Relaxed structures: FeCoCuPb

In FeCoCuPb, every Cu atom was replaced by Ni or Ag. Each began in the structure of FeCoCuPb, and the atoms and the lattice relaxed within its symmetry.

FeCoAgPb (F-43m), held on the lattice of FeCoCuPb, spin-polarized, relaxed in PBE (VASP):
{"group": "F-43m", "cell": {"a": 6.187}, "sites": [["Ag", "4d", 0.25, 0.25, 0.75], ["Co", "4c", 0.25, 0.25, 0.25], ["Fe", "4b", 0, 0, 0.5], ["Pb", "4a", 0, 0, 0]]}
